Relaxed structures: HfZrSe2Te2

In HfZrSe2Te2, every Zr atom was replaced by Pd or Pt. Each began in the structure of HfZrSe2Te2, and the atoms and the lattice relaxed within its symmetry.

HfZrSe2Te2 (Pm), relaxed in PBE+D3(BJ) (VASP):
{"group": "Pm", "cell": {"a": 6.36, "b": 3.795, "c": 6.585, "beta": 90.06}, "sites": [["Hf", "1a", 0.9812, 0, 0.9995], ["Se", "1a", 0.7411, 0, 0.6706], ["Se", "1b", 0.7436, 0.5, 0.1631], ["Te", "1a", 0.2774, 0, 0.3321], ["Te", "1b", 0.2767, 0.5, 0.8345], ["Zr", "1b", 0.98, 0.5, 0.5001]]}

HfZrSe2Te2 (Pm), relaxed in optB88-vdW (CP2K):
{"group": "Pm", "cell": {"a": 6.591, "b": 3.895, "c": 6.747, "beta": 90.01}, "sites": [["Hf", "1a", 0.9824, 0, 0.9997], ["Se", "1a", 0.7533, 0, 0.6716], ["Se", "1b", 0.7563, 0.5, 0.162], ["Te", "1a", 0.2648, 0, 0.3322], ["Te", "1b", 0.2644, 0.5, 0.8344], ["Zr", "1b", 0.9788, 0.5, 0.5]]}

HfPtSe2Te2 (Pm), relaxed in optB88-vdW (CP2K):
{"group": "Pm", "cell": {"a": 6.409, "b": 3.903, "c": 6.479, "beta": 91.2}, "sites": [["Hf", "1a", 0.0386, 0, 0.9763], ["Pt", "1b", 0.4746, 0.5, 0.9931], ["Se", "1a", 0.3521, 0, 0.7412], ["Se", "1b", 0.8214, 0.5, 0.7739], ["Te", "1a", 0.6518, 0, 0.2307], ["Te", "1b", 0.1615, 0.5, 0.2847]]}

HfPtSe2Te2 (Pm), held on the lattice of HfZrSe2Te2, relaxed in PBE+D3(BJ) (VASP):
{"group": "Pm", "cell": {"a": 6.36, "b": 3.795, "c": 6.585, "beta": 90.06}, "sites": [["Hf", "1a", 0.9626, 0, 0.0359], ["Pt", "1b", 0.0067, 0.5, 0.4793], ["Se", "1a", 0.7994, 0, 0.6492], ["Se", "1b", 0.7165, 0.5, 0.1689], ["Te", "1a", 0.2723, 0, 0.3417], ["Te", "1b", 0.2426, 0.5, 0.825]]}
